Relaxed structures: Sc2TeSe

In Sc2TeSe, one Te atom in 9 (site 2 of 3) was replaced by S or I. All runs used one cell of 36 atoms, in which the atoms and the lattice relaxed.

S substituting for Te (site 2 of 3) in Sc2TeSe (P3m1), 1 in 9, relaxed in PBE+D3(BJ):
{"group": "P31m", "cell": {"a": 6.654, "c": 22.028}, "sites": [["S", "1a", 0, 0, 0.6382], ["Sc", "1a", 0, 0, 0.1338], ["Sc", "1a", 0, 0, 0.8579], ["Sc", "2b", "1/3", "2/3", 0.1337], ["Sc", "2b", "1/3", "2/3", 0.8589], ["Sc", "3c", 0, 0.311, 0.7094], ["Sc", "3c", 0, 0.334, 0.4515], ["Sc", "3c", 0, 0.6674, 0.2836], ["Sc", "3c", 0, 0.6985, 0.5604], ["Se", "3c", 0, 0.3336, 0.212], ["Se", "3c", 0, 0.661, 0.7821], ["Se", "3c", 0, 0.6668, 0.0714], ["Te", "1a", 0, 0, 0.3667], ["Te", "2b", "1/3", "2/3", 0.3663], ["Te", "2b", "1/3", "2/3", 0.6334], ["Te", "3c", 0, 0.3321, 0.9359]]}

I substituting for Te (site 2 of 3) in Sc2TeSe (P3m1), 1 in 9, relaxed in PBE+D3(BJ):
{"group": "P31m", "cell": {"a": 6.635, "c": 22.54}, "sites": [["I", "1a", 0, 0, 0.6374], ["Sc", "1a", 0, 0, 0.1329], ["Sc", "1a", 0, 0, 0.8641], ["Sc", "2b", "1/3", "2/3", 0.1329], ["Sc", "2b", "1/3", "2/3", 0.863], ["Sc", "3c", 0, 0.3325, 0.4452], ["Sc", "3c", 0, 0.3476, 0.7214], ["Sc", "3c", 0, 0.659, 0.5486], ["Sc", "3c", 0, 0.666, 0.2801], ["Se", "3c", 0, 0.333, 0.2098], ["Se", "3c", 0, 0.6666, 0.0719], ["Se", "3c", 0, 0.6722, 0.7893], ["Te", "1a", 0, 0, 0.3609], ["Te", "2b", "1/3", "2/3", 0.3612], ["Te", "2b", "1/3", "2/3", 0.6365], ["Te", "3c", 0, 0.3349, 0.9395]]}
